Relaxed structures: NiCuAl

Biaxial strain was applied to NiCuAl in the (100) plane. Positive strain is tensile. The atoms and the rest of the lattice relaxed, so that the only stress is the imposed one.

NiCuAl (I4mm), -2% biaxial strain in the (100) plane, relaxed in PBEsol (Quantum ESPRESSO) (doubtful):
{"group": "Imm2", "cell": {"a": 2.851, "b": 3.03, "c": 8.109}, "sites": [["Al", "2a", 0, 0, 0.6615], ["Cu", "2a", 0, 0, 0.3344], ["Ni", "2a", 0, 0, 0.0041]]}

NiCuAl (I4mm), -1% biaxial strain in the (100) plane, relaxed in PBEsol (Quantum ESPRESSO) (doubtful):
{"group": "Imm2", "cell": {"a": 2.88, "b": 2.973, "c": 8.192}, "sites": [["Al", "2a", 0, 0, 0.6613], ["Cu", "2a", 0, 0, 0.3343], ["Ni", "2a", 0, 0, 0.0043]]}

NiCuAl (I4mm), +1% biaxial strain in the (100) plane, relaxed in PBEsol (Quantum ESPRESSO) (doubtful):
{"group": "Imm2", "cell": {"a": 2.856, "b": 2.938, "c": 8.357}, "sites": [["Al", "2a", 0, 0, 0.339], ["Cu", "2a", 0, 0, 0.6657], ["Ni", "2a", 0, 0, 0.9953]]}

NiCuAl (I4mm), +2% biaxial strain in the (100) plane, relaxed in PBEsol (Quantum ESPRESSO) (doubtful):
{"group": "Imm2", "cell": {"a": 2.813, "b": 2.967, "c": 8.44}, "sites": [["Al", "2a", 0, 0, 0.3392], ["Cu", "2a", 0, 0, 0.6656], ["Ni", "2a", 0, 0, 0.9952]]}

NiCuAl (I4mm), +2% biaxial strain in the (100) plane, other dimensions held, relaxed in PBEsol (Quantum ESPRESSO) (doubtful):
{"group": "Imm2", "cell": {"a": 2.909, "b": 2.967, "c": 8.44}, "sites": [["Al", "2a", 0, 0, 0.3396], ["Cu", "2a", 0, 0, 0.6655], ["Ni", "2a", 0, 0, 0.9949]]}
